NbB3 (C2/c)

The starting structure is a calculated one from the Open Quantum Materials Database.

Method
r2SCAN: meta-GGA DFT (our DFT code), gave the structure
PBEsol: plane-wave DFT (our DFT code), relaxed for itself
MACE-MPA-0: machine-learned potential, relaxed for itself
HSE06: hybrid DFT (our DFT code), relaxed for itself

Computing times, on virtual CPUs of a shared Intel Xeon server
Method | k-points | One run
r2SCAN (our DFT code) | 13×13×2 | 90 s on 2 CPUs
r2SCAN (VASP) | 13×13×2 | not given
PBEsol (our DFT code) | 13×13×2 | 80 s on 2 CPUs
r2SCAN+rVV10+SOC (our DFT code) | 13×13×2 | 3.7 min on 2 CPUs
HSE06 (our DFT code) | 12×12×2 | 94 s on 8 CPUs
HSE03+SOC (our DFT code) | 12×12×2 | 5.1 min on 16 CPUs
MACE-MPA-0 | n/a | 1.1 s on 1 CPU
One run is the wall time to compute the 16-atom cell from scratch, at fixed geometry with those k-points, plus any analysis of its bands, orbitals and charges, which differs between methods.

HSE06 tends to make a metal's bands too wide and its moments too large, so a GGA is often nearer to measurement. The density of states is a broadened average over interpolated bands, and can be 20% or more from the value at the Fermi level itself. The k-mesh alone can make changes of about 3% in the density of states, so its trend here is hardly resolved.

Properties
Property | r2SCAN | PBEsol | MACE-MPA-0 | HSE06
Formation energy (eV/atom) | −0.517 | −0.550 | −0.524 | −0.554
Bulk modulus (GPa) | n/a | 289 | 313 | n/a
Density of states within 0.4 eV of E_F (states/eV per atom) | 0.23 | 0.24 | n/a | 0.19
Shear modulus (GPa) | n/a | 200 | 112 | n/a

Stability
At 0 K, PBEsol finds no imaginary vibration at the zone centre.

Structure
The crystal is monoclinic (C2/c). Its primitive cell in POSCAR format:
NbB3
1.0
2.6745 -1.54 0.0003
2.6745 1.54 0.0003
-0.986 0 16.795
B Nb
12 4
Direct
0.6607 0.5742 0.05
0.3393 0.4258 0.95
0.4258 0.3393 0.45
0.5742 0.6607 0.55
0.7103 0.6237 0.25
0.2897 0.3763 0.75
0.3763 0.2897 0.25
0.6237 0.7103 0.75
0.7704 0.6491 0.4502
0.2296 0.3509 0.5498
0.3509 0.2296 0.0498
0.6491 0.7704 0.9502
0.9739 0.0609 0.8484
0.0261 0.9391 0.1516
0.9391 0.0261 0.6516
0.0609 0.9739 0.3484